Relaxed structures: Ti2TaSn

In Ti2TaSn, every Ta atom was replaced by V or Mo. Each began in the structure of Ti2TaSn, and the atoms and the lattice relaxed within its symmetry.

Ti2TaSn (P4/mmm), relaxed in optB86b-vdW (VASP):
{"group": "P4/mmm", "cell": {"a": 3.409, "c": 6.173}, "sites": [["Sn", "1d", 0.5, 0.5, 0.5], ["Ta", "1c", 0.5, 0.5, 0], ["Ti", "2g", 0, 0, 0.2352]]}

Ti2TaSn (P4/mmm), relaxed in r2SCAN+rVV10 (VASP):
{"group": "P4/mmm", "cell": {"a": 3.414, "c": 6.177}, "sites": [["Sn", "1d", 0.5, 0.5, 0.5], ["Ta", "1c", 0.5, 0.5, 0], ["Ti", "2g", 0, 0, 0.2362]]}

Ti2TaSn (P4/mmm), relaxed in MS-B86bl (VASP):
{"group": "P4/mmm", "cell": {"a": 3.419, "c": 6.175}, "sites": [["Sn", "1d", 0.5, 0.5, 0.5], ["Ta", "1c", 0.5, 0.5, 0], ["Ti", "2g", 0, 0, 0.2357]]}

Ti2TaSn (P4/mmm), relaxed in HSE06 (our DFT code):
{"group": "P4/mmm", "cell": {"a": 3.414, "c": 6.164}, "sites": [["Sn", "1d", 0.5, 0.5, 0.5], ["Ta", "1c", 0.5, 0.5, 0], ["Ti", "2g", 0, 0, 0.2355]]}

Ti2VSn (P4/mmm), relaxed in r2SCAN (our DFT code):
{"group": "P4/mmm", "cell": {"a": 3.327, "c": 6.112}, "sites": [["Sn", "1d", 0.5, 0.5, 0.5], ["Ti", "2g", 0, 0, 0.2241], ["V", "1c", 0.5, 0.5, 0]]}

Ti2VSn (P4/mmm), relaxed in optB86b-vdW (VASP):
{"group": "P4/mmm", "cell": {"a": 3.312, "c": 6.112}, "sites": [["Sn", "1d", 0.5, 0.5, 0.5], ["Ti", "2g", 0, 0, 0.2225], ["V", "1c", 0.5, 0.5, 0]]}

Ti2VSn (P4/mmm), relaxed in r2SCAN+rVV10 (VASP):
{"group": "P4/mmm", "cell": {"a": 3.32, "c": 6.105}, "sites": [["Sn", "1d", 0.5, 0.5, 0.5], ["Ti", "2g", 0, 0, 0.2239], ["V", "1c", 0.5, 0.5, 0]]}

Ti2VSn (P4/mmm), relaxed in MS-B86bl (VASP):
{"group": "P4/mmm", "cell": {"a": 3.333, "c": 6.126}, "sites": [["Sn", "1d", 0.5, 0.5, 0.5], ["Ti", "2g", 0, 0, 0.225], ["V", "1c", 0.5, 0.5, 0]]}

Ti2VSn (P4/mmm), relaxed in HSE06 (our DFT code):
{"group": "P4/mmm", "cell": {"a": 3.309, "c": 6.112}, "sites": [["Sn", "1d", 0.5, 0.5, 0.5], ["Ti", "2g", 0, 0, 0.2219], ["V", "1c", 0.5, 0.5, 0]]}

Ti2MoSn (P4/mmm), relaxed in PBEsol (our DFT code):
{"group": "P4/mmm", "cell": {"a": 3.324, "c": 6.088}, "sites": [["Mo", "1c", 0.5, 0.5, 0], ["Sn", "1d", 0.5, 0.5, 0.5], ["Ti", "2g", 0, 0, 0.2264]]}

Ti2MoSn (P4/mmm), relaxed in optB86b-vdW (VASP):
{"group": "P4/mmm", "cell": {"a": 3.342, "c": 6.129}, "sites": [["Mo", "1c", 0.5, 0.5, 0], ["Sn", "1d", 0.5, 0.5, 0.5], ["Ti", "2g", 0, 0, 0.2258]]}

Ti2MoSn (P4/mmm), relaxed in r2SCAN+rVV10 (VASP):
{"group": "P4/mmm", "cell": {"a": 3.351, "c": 6.115}, "sites": [["Mo", "1c", 0.5, 0.5, 0], ["Sn", "1d", 0.5, 0.5, 0.5], ["Ti", "2g", 0, 0, 0.2271]]}

Ti2MoSn (P4/mmm), relaxed in MS-B86bl (VASP):
{"group": "P4/mmm", "cell": {"a": 3.356, "c": 6.127}, "sites": [["Mo", "1c", 0.5, 0.5, 0], ["Sn", "1d", 0.5, 0.5, 0.5], ["Ti", "2g", 0, 0, 0.2275]]}

Ti2MoSn (P4/mmm), relaxed in HSE06 (our DFT code):
{"group": "P4/mmm", "cell": {"a": 3.347, "c": 6.091}, "sites": [["Mo", "1c", 0.5, 0.5, 0], ["Sn", "1d", 0.5, 0.5, 0.5], ["Ti", "2g", 0, 0, 0.2261]]}

Ti2VSn (P4/mmm), held on the lattice of Ti2TaSn, relaxed in r2SCAN (our DFT code):
{"group": "P4/mmm", "cell": {"a": 3.421, "c": 6.183}, "sites": [["Sn", "1d", 0.5, 0.5, 0.5], ["Ti", "2g", 0, 0, 0.2239], ["V", "1c", 0.5, 0.5, 0]]}

Ti2VSn (P4/mmm), held on the lattice of Ti2TaSn, relaxed in PBEsol (our DFT code):
{"group": "P4/mmm", "cell": {"a": 3.392, "c": 6.128}, "sites": [["Sn", "1d", 0.5, 0.5, 0.5], ["Ti", "2g", 0, 0, 0.2236], ["V", "1c", 0.5, 0.5, 0]]}

Ti2VSn (P4/mmm), held on the lattice of Ti2TaSn, relaxed in optB86b-vdW (VASP):
{"group": "P4/mmm", "cell": {"a": 3.409, "c": 6.173}, "sites": [["Sn", "1d", 0.5, 0.5, 0.5], ["Ti", "2g", 0, 0, 0.2225], ["V", "1c", 0.5, 0.5, 0]]}

Ti2VSn (P4/mmm), held on the lattice of Ti2TaSn, relaxed in r2SCAN+rVV10 (VASP):
{"group": "P4/mmm", "cell": {"a": 3.414, "c": 6.177}, "sites": [["Sn", "1d", 0.5, 0.5, 0.5], ["Ti", "2g", 0, 0, 0.2238], ["V", "1c", 0.5, 0.5, 0]]}

Ti2VSn (P4/mmm), held on the lattice of Ti2TaSn, relaxed in MS-B86bl (VASP):
{"group": "P4/mmm", "cell": {"a": 3.419, "c": 6.174}, "sites": [["Sn", "1d", 0.5, 0.5, 0.5], ["Ti", "2g", 0, 0, 0.2245], ["V", "1c", 0.5, 0.5, 0]]}

Ti2VSn (P4/mmm), held on the lattice of Ti2TaSn, relaxed in HSE06 (our DFT code):
{"group": "P4/mmm", "cell": {"a": 3.414, "c": 6.165}, "sites": [["Sn", "1d", 0.5, 0.5, 0.5], ["Ti", "2g", 0, 0, 0.2216], ["V", "1c", 0.5, 0.5, 0]]}
